Relaxed structures: Ca2AuN

One point defect at a time was put into Ca2AuN: Ca vacancy (15-fold site); Ca vacancy (4-fold site); O interstitial. The perfect cell has 32 atoms. Its lattice was held, and the atoms relaxed.

Ca2AuN (P21/m), relaxed in PBEsol:
{"group": "P2_1/m", "cell": {"a": 3.513, "b": 4.862, "c": 9.131, "beta": 101.09}, "sites": [["Au", "2e", 0.0348, 0.25, 0.08], ["Ca", "2e", 0.2155, 0.25, 0.431], ["Ca", "2e", 0.3958, 0.25, 0.7925], ["N", "2e", 0.1931, 0.75, 0.3862]]}

A neutral Ca vacancy (15-fold site) in Ca2AuN (P21/m), 32-atom cell, relaxed in PBEsol:
31
Lattice="-7.0269 0 4.8619 -7.0269 0 -4.8619 -1.7567 -8.9606 4.8619" pbc="T T T"
Ca -7.069 -3.821 -1.258
Au -10.279 -0.668 -1.25
N -8.791 -5.547 -1.214
Au -3.252 -0.668 -1.181
Au -7.22 -0.615 -1.234
Au -7.884 -8.799 1.215
Ca -8.664 -5.204 1.215
Ca -5.283 -5.038 1.215
Ca -12.341 -4.875 1.215
N -10.334 -3.711 1.215
N -7.01 -3.407 1.215
N -3.584 -3.376 1.215
Ca -8.889 -1.974 1.215
Ca -1.715 -1.873 1.215
Ca -5.32 -1.797 1.215
Ca -10.586 -7.003 3.549
Ca -14.053 -7.077 3.571
N -8.791 -5.547 3.645
N -12.33 -5.441 3.643
N -5.304 -5.441 3.65
Ca -10.545 -3.823 3.598
Ca -7.026 -7.077 3.722
Ca -3.559 -7.003 3.744
Ca -7.069 -3.821 3.689
Ca -3.518 -3.823 3.695
Au -7.22 -0.615 3.664
Au -12.222 -8.25 6.077
Au -9.279 -8.266 6.077
Au -5.345 -8.212 6.077
Ca -8.913 -5.132 6.077
N -7.274 -3.607 6.077

A neutral Ca vacancy (4-fold site) in Ca2AuN (P21/m), 32-atom cell, relaxed in PBEsol:
31
Lattice="-7.0269 0 4.8619 -7.0269 0 -4.8619 -1.7567 -8.9606 4.8619" pbc="T T T"
Ca -6.964 -3.923 -1.311
Au -3.766 -0.702 -1.254
N -8.789 -5.498 -1.223
Au -10.793 -0.702 -1.177
Au -6.779 -0.701 -1.21
Au -8.607 -8.27 1.215
Ca -8.755 -5.073 1.215
Ca -5.253 -5.097 1.215
N -7.007 -3.461 1.215
N -3.533 -3.407 1.215
N -10.392 -3.338 1.215
Ca -12.281 -2.011 1.215
Ca -8.706 -1.864 1.215
Ca -5.291 -1.884 1.215
Ca -1.842 -1.774 1.215
Ca -10.555 -7.105 3.539
N -5.263 -5.595 3.464
Ca -10.604 -3.938 3.547
Ca -14.047 -7.048 3.564
Au -6.779 -0.701 3.641
Ca -7.02 -7.048 3.729
N -8.789 -5.498 3.654
Ca -6.964 -3.923 3.742
Ca -3.577 -3.938 3.746
Ca -3.528 -7.105 3.754
N -12.29 -5.595 3.829
Au -12.073 -8.261 6.077
Au -5.336 -8.278 6.077
Au -9.072 -8.234 6.077
Ca -8.824 -5.023 6.077
N -7.192 -3.273 6.077

A neutral O interstitial in Ca2AuN (P21/m), 32-atom cell, relaxed in PBEsol:
33
Lattice="-7.0269 0 4.8619 -7.0269 0 -4.8619 -1.7567 -8.9606 4.8619" pbc="T T T"
N -8.758 -5.479 -1.255
Ca -7.038 -3.87 -1.217
Au -10.324 -0.681 -1.216
Au -7.241 -0.679 -1.217
Au -3.297 -0.681 -1.215
Au -8.441 -8.307 1.215
O -10.544 -6.766 1.215
Ca -12.219 -5.174 1.215
Ca -8.864 -5.174 1.215
Ca -5.274 -5.112 1.215
N -10.535 -3.396 1.215
N -7.029 -3.433 1.215
N -3.512 -3.447 1.215
Ca -12.306 -1.912 1.215
Ca -8.777 -1.869 1.215
Ca -5.271 -1.905 1.215
Ca -1.755 -1.866 1.215
Ca -10.542 -7.03 3.433
Ca -14.052 -7.068 3.647
Ca -7.025 -7.068 3.646
N -5.297 -5.468 3.607
Ca -7.038 -3.87 3.648
Ca -3.502 -3.863 3.635
Au -7.241 -0.679 3.648
N -12.324 -5.468 3.686
N -8.758 -5.479 3.685
Ca -10.529 -3.863 3.658
Ca -3.515 -7.03 3.86
Au -12.516 -8.277 6.077
Au -8.561 -8.276 6.077
Au -5.61 -8.308 6.077
Ca -8.779 -5.11 6.077
N -7.034 -3.441 6.077
